Relaxed structures: BaCd2Sb2

Films of BaCd2Sb2 with (10-11) faces were cut to different thicknesses. Each has the bulk's composition, and bare surfaces. Indices refer to the conventional cell of the ordered crystal (P-3m1). The in-plane lattice was held at the bulk's, and all atoms relaxed.

BaCd2Sb2 (P-3m1), relaxed in PBEsol (VASP):
{"group": "P-3m1", "cell": {"a": 4.777, "c": 7.995}, "sites": [["Ba", "1a", 0, 0, 0], ["Cd", "2d", "1/3", "2/3", 0.3668], ["Sb", "2d", "1/3", "2/3", 0.737]]}

The (10-11) surface of BaCd2Sb2 (P-3m1), 3.7 Å film, relaxed in PBEsol (VASP):
5
Lattice="4.7773 0 0 -2.3886 9.0011 0 0 0 15.2039" pbc="T T F"
Cd 0 7.184 7.045
Sb 0 4.321 7.443
Ba 2.389 1.901 7.602
Sb 2.389 8.482 7.761
Cd 2.389 5.619 8.159

The (10-11) surface of BaCd2Sb2 (P-3m1), 7.3 Å film, relaxed in PBEsol (VASP):
10
Lattice="4.7773 0 0 -2.3886 9.0011 0 0 0 18.8783" pbc="T T F"
Sb 2.389 8.424 7.196
Cd 0 6.991 7.295
Ba 2.389 1.84 7.565
Sb 0 4.282 7.849
Cd 2.389 5.541 8.915
Cd 0 0.162 9.963
Sb 2.389 1.421 11.03
Ba 0 3.863 11.313
Cd 0 7.713 11.584
Sb 2.389 6.28 11.683

The (10-11) surface of BaCd2Sb2 (P-3m1), 11.0 Å film, relaxed in PBEsol (VASP):
15
Lattice="4.7773 0 0 -2.3886 9.0011 0 0 0 22.5528" pbc="T T F"
Cd 0 6.998 7.274
Sb 2.389 8.43 7.28
Ba 2.389 1.817 7.629
Sb 0 4.277 7.747
Cd 2.389 5.515 8.812
Cd 2.389 8.91 10.125
Sb 2.389 1.283 10.999
Ba 0 3.802 11.276
Sb 2.389 6.321 11.554
Cd 0 7.694 12.427
Cd 2.389 2.089 13.741
Sb 0 3.327 14.806
Ba 2.389 5.786 14.924
Cd 0 0.606 15.279
Sb 0 8.175 15.273
